Crystal record: MnFeSi4 (I422)

MnFeSi4 was modelled from MnFeGe4 (I422; itself made from FeGe2 by substitution) by replacing Ge by Si.

Method
VASP relaxed the cell in PBEsol, with PBE PAW potentials (Si, Mn_pv, Fe), a 500 eV cutoff, Gaussian smearing of 0.1 eV. A copy was also relaxed with the machine-learned potential MACE-MPA-0.

Computing times, on virtual CPUs of a shared server
Method | k-points | One run
PBEsol (VASP) | 10×10×10 | 2.3 min on 2 CPUs
MACE-MPA-0 | n/a | under 1 s on 1 CPU
One run is the wall time to compute the 6-atom cell from scratch, at fixed geometry with those k-points, plus any analysis of its bands, orbitals and charges, which differs between methods.

The density of states is a broadened average over interpolated bands, and can be 20% or more from the value at the Fermi level itself. The formation energy's elemental references include antiferromagnetic fcc Mn. Bulk MnFeSi4 was computed with parallel spins. At its relaxed geometry under PBEsol, one antiparallel start ends within 15 meV per magnetic atom, so the true order is left open.

Structure
The crystal is tetragonal (I422). Its primitive cell in extended XYZ format, in Å:
6
Lattice="-2.7875 -2.3568 -2.7875 2.7875 -2.3568 2.7875 -2.7875 2.3568 2.7875" pbc="T T T"
Mn 0 0 0
Fe 0 -2.357 0
Si -3.654 -1.178 0.866
Si 0.866 -1.178 3.654
Si -0.866 -1.178 1.921
Si -1.921 -1.178 -0.866

Properties
Formation energy (eV/atom): PBEsol gives −0.379, MACE-MPA-0 gives −0.251
Spin moment per atom (μB): PBEsol gives 0.30
Volume per atom (Å³): PBEsol gives 12.21, MACE-MPA-0 gives 12.55
Bulk modulus (GPa): MACE-MPA-0 gives 139
Density of states at E_F (states/eV per atom): PBEsol gives 0.49

It has no band gap in PBEsol, and the states at the Fermi level are mainly Mn d and Fe d.

Stability
At 0 K, MACE-MPA-0 finds no imaginary vibration in a supercell of 48 atoms.